Orthorhombic Pb4SSe2Te from first principles

The starting structure is that of PbSe (Fm-3m), with 1/4 of the Se replaced by Te and 1/4 of the Se replaced by S in one ordered arrangement.

How was it computed?
The geometry is from r2SCAN (VASP, 450 eV cutoff) under symmetry constraints. Values from the hybrid HSE06 (VASP) and PBEsol (VASP) follow a separate relaxation.

Computing times, on virtual CPUs of a shared Intel Xeon server
Method | k-points | One run
r2SCAN (VASP) | 6×6×6 | not given
r2SCAN (GPAW) | 6×6×6 | 4.4 min on 8 CPUs
PBEsol (VASP) | 6×6×6 | not given
MS1 (VASP) | 6×6×6 | not given
HSE06 (VASP) | 3×3×3 | not given
One run is the wall time to compute the 8-atom cell from scratch, at fixed geometry with those k-points, plus any analysis of its bands, orbitals and charges, which differs between methods. Semilocal runs correct the energies, forces and stresses of HSE06 (VASP) for a coarse k-mesh, and a single run's time leaves them out.

To within 0.02 Å, the relaxed crystal has the higher symmetry I-4m2. A machine-learned potential finds that this structure, once disturbed, distorts and gains at least 7 meV per atom. In a test of crystals so near a higher symmetry, about one in twenty had stopped over 1 meV per atom short of its minimum. Spin-orbit coupling is left out of the properties listed below, though the crystal holds Pb and Te. The formation energy's elemental references include the S8 molecule. The HSE06 k-mesh is coarse, which can put its gap about 0.05 eV off.

Where are the atoms?
data_Pb4SSe2Te
_symmetry_space_group_name_H-M 'F222'
_symmetry_Int_Tables_number 22
_cell_length_a 8.824
_cell_length_b 8.825
_cell_length_c 12.44
_cell_angle_alpha 90
_cell_angle_beta 90
_cell_angle_gamma 90
loop_
_atom_site_label
_atom_site_fract_x
_atom_site_fract_y
_atom_site_fract_z
S1 0.25 0.25 0.75
Se1 0 0 0
Se2 0.25 0.25 0.25
Te1 0 0 0.5
Pb1 0 0 0.2419
Pb2 0.25 0.25 0.508

What is known of its stability?
At 0 K, the machine-learned potential PET-OMAD-S finds it unstable, with imaginary vibration at the zone centre (down to 50i cm⁻¹).

What does the calculation predict?
Band gap (eV): r2SCAN gives 0.44, HSE06 gives 0.53, PBEsol gives 0.00
Formation energy (eV/atom): r2SCAN gives −0.599, HSE06 gives −0.524, PBEsol gives −0.463
Volume per atom (Å³): r2SCAN gives 30.27, HSE06 gives 30.10, PBEsol gives 29.13

In r2SCAN the gap is direct; the valence edge is mainly Pb s and Te p; the conduction edge is mainly Pb p. The tight-binding model GFN1-xTB disagrees on the volume per atom, giving 26.52 Å³.